Computed properties of FeRh2Zn (P4/mmm)

This crystal was built from FeRh2In (P4/mmm) by replacing In by Zn.

Method
The geometry is from PBEsol (VASP, 450 eV cutoff) under symmetry constraints. Single-point runs followed with SCAN+rVV10 (VASP). Values from the machine-learned potential PET-OMat-S follow a separate relaxation.

Computing times, on virtual CPUs of a shared AMD EPYC server
Method | k-points | One run
PBEsol (VASP) | 12×12×6 | not given
SCAN+rVV10 (VASP) | 12×12×6 | not given
r2SCAN+rVV10 (VASP) | 12×12×6 | not given
RPA@PBEsol (VASP) | n/a | not given
PET-OMat-S | n/a | under 1 s on 1 CPU
PBEsol+DMFT (w2dynamics) | 20×20×10 | 13 min on 8 CPUs
One run is the wall time to compute the 4-atom cell from scratch, at fixed geometry with those k-points, plus any analysis of its bands, orbitals and charges, which differs between methods. The RPA's time for a cell covers about twenty starts of its program, on the primitive cell and several k-meshes, which count as one run. DMFT's k-points and times are for primitive cells, which can have fewer atoms, and one run covers its bands and all the iterations of its loop.

The anisotropy is the energy with the spins across an axis, as a mean over such directions, less that with them along it. Here that axis is the crystal's main axis of symmetry. It is the spin-orbit part alone, with no dipolar or shape energy, for a perfectly ordered crystal at 0 K, from the magnetic force theorem on a finer k-mesh than the one listed (in the first method, 22×22×11). In tests on 17 metals, PBEsol gave the measured sign for 16, but came within a factor of two for only 10. SCAN+rVV10 is the meta-GGA SCAN with nonlocal correlation for dispersion forces. Bulk FeRh2Zn was computed with parallel spins. At its relaxed geometry under PBEsol, the lower of two antiparallel starts ends about 20 meV per magnetic atom higher, and no other order was tried.

Structure
The crystal is tetragonal (P4/mmm). Its primitive cell in fractional coordinates:
a, b, c = 2.975, 2.975, 5.91 Å; α, β, γ = 90°, 90°, 90°
Fe 0.5 0.5 0
Rh 0 0 0.2444
Rh 0 0 0.7556
Zn 0.5 0.5 0.5

Properties
Property | Method and value
Formation energy (eV/atom) | PBEsol gives −0.219, PET-OMat-S gives −0.250
Spin moment per atom (μB) | PBEsol gives 1.12, SCAN+rVV10 gives 1.14
Volume per atom (Å³) | PBEsol gives 13.08, PET-OMat-S gives 13.68
Magnetocrystalline anisotropy (positive for an easy axis), in meV/atom | PBEsol gives −0.002

It has no band gap in PBEsol, and the states at the Fermi level are mainly Rh d and Fe d. r2SCAN+rVV10 in the program VASP disagrees on the formation energy, giving −0.383 eV/atom. Dynamical mean-field theory (PBEsol+DMFT in w2dynamics; U = 6.6 eV and J = 0.82 eV on Fe d; U = 4.5 eV and J = 0.67 eV on Rh d) describes the paramagnet at 600 K. Such results depend on U and J. The paramagnet is a bad metal, in which d electrons of Fe scatter too strongly to form quasiparticles, so it has no mass enhancement. It has unscreened d moments of up to 2.9 μB.

Stability
At 0 K, PBEsol finds no imaginary vibration at the zone centre. The RPA's numerical error is about 5 meV per atom in a crystal with a clear gap and 15 in one without (40 in a magnetic metal), or at times three times that, so it doesn't resolve smaller differences. Its formation energies count from magnetic elements whose own energies can be 0.1 to 0.2 eV per atom off. In RPA@PBEsol (VASP), at the PBEsol geometry and so with some strain energy, this crystal's formation energy from the elements is −0.340 eV/atom.